Relaxed structures: LaScAl2O6

Biaxial strain was applied to LaScAl2O6 in the (10-10) plane. Positive strain is tensile. Indices refer to the conventional cell of the ordered crystal (P-3m1). The atoms and the rest of the lattice relaxed, so that the only stress is the imposed one.

LaScAl2O6 (P-3m1), -0.5% biaxial strain in the (10-10) plane, relaxed in PBE:
{"group": "C2/m", "cell": {"a": 6.068, "b": 3.464, "c": 11.481, "beta": 90.12}, "sites": [["Al", "4i", 0.1653, 0.5, 0.7337], ["La", "2a", 0, 0, 0], ["O", "4i", 0.0011, 0, 0.267], ["O", "4i", 0.167, 0.5, 0.5771], ["O", "4i", 0.1683, 0.5, 0.893], ["Sc", "2c", 0, 0, 0.5]]}

LaScAl2O6 (P-3m1), +0.5% biaxial strain in the (10-10) plane, relaxed in PBE:
{"group": "C2/m", "cell": {"a": 5.993, "b": 3.499, "c": 11.596, "beta": 90.11}, "sites": [["Al", "4i", 0.1679, 0.5, 0.2661], ["La", "2a", 0, 0, 0], ["O", "4i", 0.0011, 0, 0.2668], ["O", "4i", 0.1651, 0.5, 0.1073], ["O", "4i", 0.1663, 0.5, 0.4222], ["Sc", "2c", 0, 0, 0.5]]}

LaScAl2O6 (P-3m1), +1% biaxial strain in the (10-10) plane, relaxed in PBE:
{"group": "C2/m", "cell": {"a": 5.956, "b": 3.516, "c": 11.654, "beta": 90.23}, "sites": [["Al", "4i", 0.169, 0.5, 0.266], ["La", "2a", 0, 0, 0], ["O", "4i", 0.0023, 0, 0.2666], ["O", "4i", 0.1635, 0.5, 0.1075], ["O", "4i", 0.166, 0.5, 0.4219], ["Sc", "2c", 0, 0, 0.5]]}

LaScAl2O6 (P-3m1), +1% biaxial strain in the (10-10) plane, other dimensions held, relaxed in PBE:
{"group": "C2/m", "cell": {"a": 6.03, "b": 3.516, "c": 11.654, "beta": 90.0}, "sites": [["Al", "4i", 0.168, 0.5, 0.2659], ["La", "2a", 0, 0, 0], ["O", "4i", 0.001, 0, 0.2667], ["O", "4i", 0.1653, 0.5, 0.1071], ["O", "4i", 0.1665, 0.5, 0.422], ["Sc", "2c", 0, 0, 0.5]]}
